Computed properties of PtNiCo3 (P3m1)

PtNiCo3 was derived from PtNiAl3 (P3m1; itself made from Al3Ni2 by substitution) by replacing Al by Co.

How was it computed?
We optimised the atoms and lattice with plane-wave PBEsol in VASP, keeping the symmetry. For comparison we relaxed it with the machine-learned potential SevenNet-0.

Computing times, on virtual CPUs of a shared Intel Xeon server
Method | k-points | One run
PBEsol (VASP) | 10×10×7 | 3.2 min on 1 CPU
SevenNet-0 | n/a | under 1 s on 1 CPU
One run is the wall time to compute the 5-atom cell from scratch, at fixed geometry with those k-points, plus any analysis of its bands, orbitals and charges, which differs between methods.

An atom moved by 1.4 Å as the cell relaxed, so its bonds may not be those that it was built with. A machine-learned potential finds that this structure, once disturbed, distorts and gains at least 115 meV per atom. The density of states is a broadened average over interpolated bands, and can be 20% or more from the value at the Fermi level itself. Bulk PtNiCo3 was computed with parallel spins. At its relaxed geometry under PBEsol, the lower of two antiparallel starts ends about 30 meV per magnetic atom higher, and no other order was tried.

What does the calculation predict?
Property | PBEsol | SevenNet-0
Formation energy (eV/atom) | 0.235 | 0.184
Spin moment per atom (μB) | 1.26 | n/a
Volume per atom (Å³) | 12.51 | 12.99
Bulk modulus (GPa) | n/a | 180
Density of states at E_F (states/eV per atom) | 0.93 | n/a

It has no band gap in PBEsol, and the states at the Fermi level are mainly Co d.

What is known of its stability?
At 0 K, SevenNet-0 finds it unstable, with imaginary vibration in a supercell of 40 atoms (down to 25i cm⁻¹). In PBEsol it is unstable against its elements.

Where are the atoms?
The crystal is trigonal (P3m1). Its primitive cell in POSCAR format:
PtNiCo3
1.0
3.8289 0 0
-1.9145 3.3159 0
0 0 4.9254
Co Ni Pt
3 1 1
Direct
0 0 0.6972
0.3333 0.6667 0.7033
0.6667 0.3333 0.4518
0.6667 0.3333 0.9457
0.3333 0.6667 0.202